Computed properties of RbNaGeF6 (P312)

RbNaGeF6 was built from RbLiTiF6 (P312) by replacing Ti by Ge, then replacing Li by Na.

We optimised the atoms and lattice with plane-wave PBEsol in VASP, keeping the symmetry. For comparison we relaxed it with the hybrid HSE06 (VASP), the machine-learned potential PET-MAD-S 1.6 and r2SCAN (VASP).

Computing times, on virtual CPUs of a shared Intel Xeon server
Method | k-points | One run
PBEsol (VASP) | 5×5×4 | 2 min on 1 CPU
r2SCAN (VASP) | 5×5×4 | 4.6 min on 2 CPUs
PBE0 (VASP) | 3×3×3 | 3.8 min on 16 CPUs
HSE06 (VASP) | 3×3×3 | 2.9 min on 16 CPUs
PET-MAD-S 1.6 | n/a | under 1 s on 1 CPU
One run is the wall time to compute the 9-atom cell from scratch, at fixed geometry with those k-points, plus any analysis of its bands, orbitals and charges, which differs between methods. Semilocal runs correct the energies, forces and stresses of PBE0 (VASP) and HSE06 (VASP) for a coarse k-mesh, and a single run's time leaves them out.

The HSE06 k-mesh is coarse, which can put its gap about 0.05 eV off.

data_RbNaGeF6
_symmetry_space_group_name_H-M 'P312'
_symmetry_Int_Tables_number 149
_cell_length_a 5.632
_cell_length_b 5.632
_cell_length_c 5.68
_cell_angle_alpha 90
_cell_angle_beta 90
_cell_angle_gamma 120
loop_
_atom_site_label
_atom_site_fract_x
_atom_site_fract_y
_atom_site_fract_z
Na1 0.3333 0.6667 0.5
F1 0.4075 0.0627 0.3164
Ge1 0.6667 0.3333 0.5
Rb1 0 0 0

Rb has 6 F at 2.80 Å; Na has 6 F at 2.30 Å; Ge has 6 F at 1.82 Å.

Property | PBEsol | HSE06 | PET-MAD-S 1.6 | r2SCAN
Band gap (eV) | 6.05 | 8.42 | n/a | 7.03
Formation energy (eV/atom) | −2.750 | −2.852 | −2.967 | −2.956
Volume per atom (Å³) | 17.34 | 17.72 | 17.32 | 17.15
Mean static permittivity | 5.1 | n/a | n/a | n/a
Bulk modulus (GPa) | 24 | n/a | 26 | n/a
Harmonic-mean electron mass (m_e) | 0.675 | 0.613 | n/a | 0.655
Mean electronic permittivity | 1.85 | n/a | n/a | n/a
Shear modulus (GPa) | 10 | n/a | 11 | n/a
Debye temperature from elasticity (K) | 235 | n/a | 243 | n/a

In PBEsol the gap is nearly direct; the valence edge is mainly F p.

At 0 K, PBEsol finds no imaginary vibration at the zone centre.